Relaxed structures: TaNbC

In TaNbC, one Nb atom in 9 was replaced by Sc or Cr. All runs used one cell of 27 atoms, in which the atoms and the lattice relaxed.

Sc substituting for Nb in TaNbC (P3m1), 1 in 9, relaxed in PBEsol (VASP):
{"group": "R3m", "cell": {"a": 9.321, "c": 14.838}, "sites": [["C", "9b", 0.2201, 0.4402, 0.7792], ["C", "9b", 0.222, 0.111, 0.4454], ["C", "9b", 0.222, 0.4441, 0.4438], ["Nb", "3a", 0, 0, 0.3621], ["Nb", "3a", 0, 0, 0.6927], ["Nb", "18c", 0.0008, 0.3334, 0.0272], ["Sc", "3a", 0, 0, 0.0238], ["Ta", "9b", 0.1096, 0.5548, 0.1956], ["Ta", "9b", 0.1104, 0.2208, 0.1949], ["Ta", "9b", 0.111, 0.2221, 0.8603]]}

Cr substituting for Nb in TaNbC (P3m1), 1 in 9, relaxed in PBEsol (VASP):
{"group": "R3m", "cell": {"a": 9.263, "c": 14.724}, "sites": [["C", "9b", 0.218, 0.109, 0.4432], ["C", "9b", 0.2216, 0.4431, 0.4442], ["C", "9b", 0.2219, 0.4438, 0.7776], ["Cr", "3a", 0, 0, 0.3711], ["Nb", "3a", 0, 0, 0.0266], ["Nb", "3a", 0, 0, 0.6938], ["Nb", "18c", 0.003, 0.3355, 0.0264], ["Ta", "9b", 0.1107, 0.2214, 0.5281], ["Ta", "9b", 0.111, 0.2219, 0.1959], ["Ta", "9b", 0.111, 0.222, 0.861]]}
